Trigonal ScPb3B3 from first principles

This crystal was built from GdGa3B3 (R3m; itself made from LaB6 by substitution) by replacing Gd by Sc, then replacing Ga by Pb.

Structure relaxed by PBEsol in the program Quantum ESPRESSO. Relaxed separately: the machine-learned potential PET-OMat-S.

Computing times, on virtual CPUs of a shared server
Method | k-points | One run
PBEsol (Quantum ESPRESSO) | 7×7×7 | 1.8 min on 4 CPUs
TPSS (VASP) | 7×7×7 | not given
PET-OMat-S | n/a | under 1 s on 1 CPU
One run is the wall time to compute the 7-atom cell from scratch, at fixed geometry with those k-points, plus any analysis of its bands, orbitals and charges, which differs between methods.

A machine-learned potential finds that this structure, once disturbed, distorts and gains at least 276 meV per atom. The density of states is a broadened average over interpolated bands, and can be 20% or more from the value at the Fermi level itself.

The crystal is trigonal (R3m). Its primitive cell in extended XYZ format, in Å:
7
Lattice="4.6376 2.6775 2.1348 -4.6376 2.6775 2.1348 0 -5.3551 2.1348" pbc="T T T"
B -0.839 0.485 4.224
B 0 -0.969 4.224
B 0.839 0.485 4.224
Pb 1.771 -1.023 2.197
Pb 0 2.045 2.197
Pb -1.771 -1.023 2.197
Sc 0 0 6.356

At 0 K, PET-OMat-S finds it unstable, with imaginary vibration in a supercell of 56 atoms (down to 33i cm⁻¹). In PBEsol it is unstable against its elements.

Property | PBEsol | PET-OMat-S
Formation energy (eV/atom) | 0.683 | 0.614
Volume per atom (Å³) | 22.72 | 23.29
Bulk modulus (GPa) | n/a | 46
Density of states at E_F (states/eV per atom) | 0.62 | n/a

It has no band gap in PBEsol, and the states at the Fermi level are mainly Pb p and Sc d.